Mo2CoNi (I4/mmm)

The starting structure is a calculated one from the Alexandria database (agm003176372).

Method
Structure relaxed by PBEsol in the program VASP. Also run on that structure: the hybrid HSE06 (our DFT code).

Computing times, on virtual CPUs of a shared AMD EPYC server
Method | k-points | One run
PBEsol (VASP) | 14×14×14 | not given
SCAN+rVV10 (VASP) | 14×14×14 | not given
r2SCAN (our DFT code) | 14×14×14 | 83 s on 4 CPUs
HSE06 (our DFT code) | 13×13×13 | 54 s on 16 CPUs
RPA@PBEsol (VASP) | n/a | not given
PBEsol+DMFT (w2dynamics) | 10×10×10 | not given
One run is the wall time to compute the 4-atom cell from scratch, at fixed geometry with those k-points, plus any analysis of its bands, orbitals and charges, which differs between methods. The RPA's time for a cell covers about twenty starts of its program, on the primitive cell and several k-meshes, which count as one run. DMFT's k-points and times are for primitive cells, which can have fewer atoms, and one run covers its bands and all the iterations of its loop.

The anisotropy is the energy with the spins across an axis, as a mean over such directions, less that with them along it. Here that axis is the crystal's main axis of symmetry. It is the spin-orbit part alone, with no dipolar or shape energy, for a perfectly ordered crystal at 0 K, from the magnetic force theorem on a finer k-mesh than the one listed (in the first method, 24×24×24). In tests on 17 metals, PBEsol gave the measured sign for 16, but came within a factor of two for only 10. HSE06 tends to make a metal's bands too wide and its moments too large, so a GGA is often nearer to measurement. The spins were started parallel, and another order may lie lower.

Structure
The crystal is tetragonal (I4/mmm). Its primitive cell in JSON:
{"lattice_angstrom": [[-1.8479, 1.8479, 3.6971], [1.8479, -1.8479, 3.6971], [1.8479, 1.8479, -3.6971]], "species": ["Co", "Ni", "Mo", "Mo"], "fractional": [[0.0, 0.0, 0.0], [0.5, 0.5, 0.0], [0.75, 0.25, 0.5], [0.25, 0.75, 0.5]]}

Properties
Method | Spin moment per atom (μB) | Volume per atom (Å³) | Magnetocrystalline anisotropy (positive for an easy axis), in meV/atom
PBEsol | 0.12 | 12.63 | 0.002
HSE06 | 0.24 | n/a | n/a

It has no band gap in PBEsol, and the states at the Fermi level are mainly Mo d and Co d. It has none in HSE06 either. The force field EAM has no result, as it relaxes the crystal to another structure. Dynamical mean-field theory (PBEsol+DMFT in w2dynamics; U = 7.3 eV and J = 0.88 eV on Co d; U = 3.2 eV and J = 0.53 eV on Mo d; U = 8.5 eV and J = 0.93 eV on Ni d) describes the paramagnet at 600 K. Such results depend on U and J. The paramagnet is a Fermi liquid. It has a mass enhancement of 1.6 and no large unscreened d moment.

Stability
At 0 K, PBEsol in our DFT code finds no imaginary vibration at the zone centre, though the machine-learned potential SevenNet-l3i5 finds it unstable, with imaginary vibration in a supercell of 32 atoms (down to 50i cm⁻¹). The RPA's numerical error is about 5 meV per atom in a crystal with a clear gap and 15 in one without (40 in a magnetic metal), or at times three times that, so it doesn't resolve smaller differences. Its formation energies count from magnetic elements whose own energies can be 0.1 to 0.2 eV per atom off. In RPA@PBEsol (VASP), at the PBEsol geometry and so with some strain energy, this crystal's formation energy from the elements is 0.084 eV/atom.